Crystal record: CrPt5 (P-62m)

This crystal was modelled from CrIr5 (P-62m) by replacing Ir by Ru, then replacing Ru by Pt.

How was it computed?
VASP relaxed the cell in r2SCAN, with PBE PAW potentials (Cr, Pt), a 450 eV cutoff, Gaussian smearing of 0.1 eV. A copy was also relaxed with PBEsol (GPAW) and the machine-learned potential PET-OMat-S.

Computing times, on virtual CPUs of a shared Intel Xeon server
Method | k-points | One run
r2SCAN (VASP) | 9×9×9 | not given
r2SCAN (GPAW) | 9×9×9 | 4.3 min on 8 CPUs
PBEsol (GPAW) | 9×9×9 | 2.3 min on 6 CPUs
r2SCAN-L (VASP) | 9×9×9 | not given
PET-OMat-S | n/a | under 1 s on 1 CPU
One run is the wall time to compute the 6-atom cell from scratch, at fixed geometry with those k-points, plus any analysis of its bands, orbitals and charges, which differs between methods.

r2SCAN tends to overstate a metal's moments. The density of states is a broadened average over interpolated bands, and can be 20% or more from the value at the Fermi level itself. The spins were started parallel, and another order may lie lower.

Where are the atoms?
The crystal is hexagonal (P-62m). Its primitive cell in extended XYZ format, in Å:
6
Lattice="4.7595 0 0 -2.3797 4.1218 0 0 0 4.6382" pbc="T T T"
Cr 0 0 0
Pt 0 2.748 0
Pt 2.38 1.374 0
Pt 1.593 0 2.319
Pt 1.583 2.743 2.319
Pt -0.796 1.379 2.319

What does the calculation predict?
Property | r2SCAN | PBEsol | PET-OMat-S
Formation energy (eV/atom) | −0.143 | n/a | −0.099
Spin moment per atom (μB) | 0.45 | 0.40 | n/a
Volume per atom (Å³) | 15.17 | 14.70 | 15.19
Bulk modulus (GPa) | n/a | n/a | 219
Density of states within 0.4 eV of E_F (states/eV per atom) | 1.21 | 1.32 | n/a

It has no band gap in r2SCAN, and the states at the Fermi level are mainly Pt d.

What is known of its stability?
At 0 K, PET-OMat-S finds no imaginary vibration in a supercell of 48 atoms.